Crystal record: Zr8C3N2 (C2/m)

The starting structure is a calculated one from the Alexandria database (agm005599978).

Method
Our DFT code relaxed the cell in r2SCAN, with our DFT code's soft PAW datasets, plane waves to 500 eV, Gaussian smearing of 0.1 eV. That geometry also served for the hybrid HSE06 (our DFT code). A copy was also relaxed with PBEsol (our DFT code).

Computing times, on virtual CPUs of a shared AMD EPYC server
Method | k-points | One run
r2SCAN (our DFT code) | 6×6×6 | 1.8 min on 1 CPU
r2SCAN (VASP) | 6×6×6 | not given
PBEsol (our DFT code) | 6×6×6 | 76 s on 1 CPU
r2SCAN+SOC (our DFT code) | 6×6×6 | 96 s on 4 CPUs
HSE06 (our DFT code) | 6×6×6 | 54 s on 8 CPUs
HISS (our DFT code) | 6×6×6 | 60 s on 8 CPUs
One run is the wall time to compute the 13-atom cell from scratch, at fixed geometry with those k-points, plus any analysis of its bands, orbitals and charges, which differs between methods.

The formation energy's elemental references include diamond-cubic C. HSE06 tends to make a metal's bands too wide and its moments too large, so a GGA is often nearer to measurement. The density of states is a broadened average over interpolated bands, and can be 20% or more from the value at the Fermi level itself.

Structure
data_Zr8C3N2
_symmetry_space_group_name_H-M 'C2/m'
_symmetry_Int_Tables_number 12
_cell_length_a 11.43
_cell_length_b 6.596
_cell_length_c 5.747
_cell_angle_alpha 90
_cell_angle_beta 109.97
_cell_angle_gamma 90
loop_
_atom_site_label
_atom_site_fract_x
_atom_site_fract_y
_atom_site_fract_z
C1 0 0 0
C2 0 0.2507 0.5
N1 0.2502 0 0.5012
Zr1 0.1207 0 0.7418
Zr2 0.3758 0 0.273
Zr3 0.1246 0.2419 0.2642

Stability
At 0 K, PBEsol finds no imaginary vibration at the zone centre.

Properties
Property | Method and value
Formation energy (eV/atom) | r2SCAN gives −1.175, PBEsol gives −1.122
Volume per atom (Å³) | r2SCAN gives 15.66, PBEsol gives 15.24
Bulk modulus (GPa) | PBEsol gives 165
Density of states within 0.4 eV of E_F (states/eV per atom) | r2SCAN gives 0.39, HSE06 gives 0.32, PBEsol gives 0.40
Shear modulus (GPa) | PBEsol gives 101
Debye temperature from elasticity (K) | PBEsol gives 519

It has no band gap in r2SCAN, and the states at the Fermi level are mainly Zr d. It has none in HSE06 or HISS either.